Relaxed structures: Pb3SnSe3Te

In Pb3SnSe3Te, one Pb atom in 12 (next to 4 Se and 2 Te) was replaced by Na or Ga. All runs used one cell of 32 atoms, in which the atoms and the lattice relaxed.

Na substituting for Pb (next to 4 Se and 2 Te) in Pb3SnSe3Te (Amm2), 1 in 12, relaxed in r2SCAN:
{"group": "Imm2", "cell": {"a": 12.465, "b": 17.533, "c": 8.737}, "sites": [["Na", "2a", 0, 0, 0.5177], ["Pb", "2b", 0, 0.5, 0.5108], ["Pb", "4d", 0, 0.2496, 0.5099], ["Pb", "8e", 0.2439, 0.1239, 0.7478], ["Pb", "8e", 0.2449, 0.3756, 0.7552], ["Se", "4c", 0.2426, 0.5, 0.9974], ["Se", "4c", 0.2457, 0, 0.997], ["Se", "4d", 0, 0.1221, 0.7557], ["Se", "4d", 0, 0.3753, 0.7548], ["Se", "8e", 0.2475, 0.2492, 0.997], ["Sn", "2a", 0, 0, 0.9865], ["Sn", "2b", 0, 0.5, 0.9885], ["Sn", "4d", 0, 0.2447, 0.9927], ["Te", "4d", 0, 0.1221, 0.2464], ["Te", "4d", 0, 0.3744, 0.2443]]}

Na substituting for Pb (next to 4 Se and 2 Te) in Pb3SnSe3Te (Amm2), 1 in 12, relaxed in PBEsol:
{"group": "Imm2", "cell": {"a": 12.316, "b": 17.349, "c": 8.615}, "sites": [["Na", "2a", 0, 0, 0.5187], ["Pb", "2b", 0, 0.5, 0.5117], ["Pb", "4d", 0, 0.249, 0.51], ["Pb", "8e", 0.244, 0.124, 0.7458], ["Pb", "8e", 0.245, 0.3755, 0.7521], ["Se", "4c", 0.243, 0.5, 0.9984], ["Se", "4c", 0.2462, 0, 0.9986], ["Se", "4d", 0, 0.1233, 0.7564], ["Se", "4d", 0, 0.3744, 0.7572], ["Se", "8e", 0.2473, 0.2492, 0.9982], ["Sn", "2a", 0, 0, 0.9867], ["Sn", "2b", 0, 0.5, 0.9882], ["Sn", "4d", 0, 0.2461, 0.9918], ["Te", "4d", 0, 0.1222, 0.2476], ["Te", "4d", 0, 0.3746, 0.2452]]}

Ga substituting for Pb (next to 4 Se and 2 Te) in Pb3SnSe3Te (Amm2), 1 in 12, relaxed in r2SCAN:
{"group": "Imm2", "cell": {"a": 12.444, "b": 17.558, "c": 8.708}, "sites": [["Ga", "2b", 0, 0.5, 0.4843], ["Pb", "2a", 0, 0, 0.4884], ["Pb", "4d", 0, 0.2509, 0.4886], ["Pb", "8e", 0.2443, 0.3761, 0.251], ["Pb", "8e", 0.2443, 0.1247, 0.2459], ["Se", "4c", 0.2475, 0.5, 0.0023], ["Se", "4c", 0.2482, 0, 0.0019], ["Se", "4d", 0, 0.1251, 0.2436], ["Se", "4d", 0, 0.3797, 0.2549], ["Se", "8e", 0.2461, 0.2507, 0.0019], ["Sn", "2a", 0, 0, 0.0112], ["Sn", "2b", 0, 0.5, 0.0116], ["Sn", "4d", 0, 0.2567, 0.006], ["Te", "4d", 0, 0.1264, 0.7597], ["Te", "4d", 0, 0.3787, 0.7477]]}

Ga substituting for Pb (next to 4 Se and 2 Te) in Pb3SnSe3Te (Amm2), 1 in 12, relaxed in PBEsol:
{"group": "Imm2", "cell": {"a": 12.284, "b": 17.352, "c": 8.592}, "sites": [["Ga", "2a", 0, 0, 0.5136], ["Pb", "2b", 0, 0.5, 0.5114], ["Pb", "4d", 0, 0.2495, 0.5113], ["Pb", "8e", 0.2442, 0.124, 0.7468], ["Pb", "8e", 0.2444, 0.3753, 0.7516], ["Se", "4c", 0.2474, 0, 0.9988], ["Se", "4c", 0.2498, 0.5, 0.9988], ["Se", "4d", 0, 0.1206, 0.747], ["Se", "4d", 0, 0.3738, 0.7594], ["Se", "8e", 0.2461, 0.2492, 0.999], ["Sn", "2a", 0, 0, 0.9882], ["Sn", "2b", 0, 0.5, 0.9886], ["Sn", "4d", 0, 0.2427, 0.9918], ["Te", "4d", 0, 0.1205, 0.255], ["Te", "4d", 0, 0.3738, 0.2421]]}
